Magnetic moments of Gd3ZnGaS7 (P63)

The starting structure is that of La3MnGaSe7 (P63), with La replaced by Gd, Mn replaced by Zn, and Se replaced by S.

Method
VASP relaxed the atoms and the lattice in PBE+U, with PBE PAW potentials (S, Zn, Ga_d, Gd), a 520 eV cutoff, Gaussian smearing of 0.05 eV, U = 6 eV on Gd f and 3×3×4 k-points along the computed cell's own vectors. The spins are collinear and spin–orbit coupling is left out, so no moment has an orbital part. An atom's moment is the part within a sphere round it, so the atoms' moments needn't add up to the cell's. In a test, a search of spin orders like the one below ended with antiparallel spins for three in four known antiferromagnets, and with parallel ones for seven in eight ferromagnets.

Computing times, on virtual CPUs of a shared Intel Xeon server
Method | k-points | Work | Runs | Total CPU time
PBE+U (VASP) | 3×3×4 | 1 cell of 24 atoms, relaxed | 4 | 20 h
A total includes any relaxation, mostly from another method's geometry, and further runs for band edges, spin states, other properties or references, whose cells and meshes can differ.

The PBE+U formation energy is against the pure elements, each relaxed by the same method. It includes the fitted corrections of Wang et al. (2021) that the Materials Project uses: −0.503 eV for each S. In a test on known compounds, such values lay typically 0.05 eV per atom from measured enthalpies, and over 0.18 in one case of ten. It doesn't show whether the crystal is stable against other compounds.

Results
Net spin moment of the 24-atom cell: PBE+U gives 42.00 μB
Formation energy: PBE+U gives −1.812 eV/atom
Volume: PBE+U gives 21.85 Å³ per atom

In PBE+U the state given has parallel spins, and a gap at the computed k-points. Its spins started with sizes of 7 μB on Gd. The crystal was first relaxed from a start with parallel spins, and two other patterns of signs were then tried at that geometry. The first state is the one given. The nearest other had antiparallel spins that cancel, and lay within 1 meV per atom of Gd of it, above or below. So small a difference leaves the true order open. The relaxation kept the symmetry of the atoms and their starting spins. Any distortions of under 0.02 Å were then averaged out.

Structure
The crystal is hexagonal (P63). Its 24-atom cell in extended XYZ format, in Å:
24
Lattice="9.8357 0 0 -4.9179 8.518 0 0 0 6.2595" pbc="T T T"
S 6.823 3.656 4.344
S 0.245 7.737 1.214
S 3.258 4.081 4.344
S -1.905 4.862 1.214
S 4.672 0.781 4.344
S 1.659 4.437 1.214
S 4.918 2.839 1.363
S 0 5.679 4.492
S 3.099 7.271 3.193
S 5.088 6.32 0.063
S -2.929 7.566 3.193
S 1.819 1.247 0.063
S -0.17 2.198 3.193
S 7.847 0.952 0.063
Zn 0 0 3.658
Zn 0 0 0.528
Ga 4.918 2.839 5.334
Ga 0 5.679 2.204
Gd 5.272 5.293 2.69
Gd -1.948 7.212 5.82
Gd 2.616 1.919 2.69
Gd -0.354 3.225 5.82
Gd 6.866 1.306 2.69
Gd 2.302 6.599 5.82

Spin moments in μB, in the same order of atoms:
PBE+U: −0.03 −0.03 −0.03 −0.03 −0.03 −0.03 −0.03 −0.03 −0.03 −0.03 −0.03 −0.03 −0.03 −0.03 0.00 0.00 0.00 0.00 6.86 6.86 6.86 6.86 6.86 6.86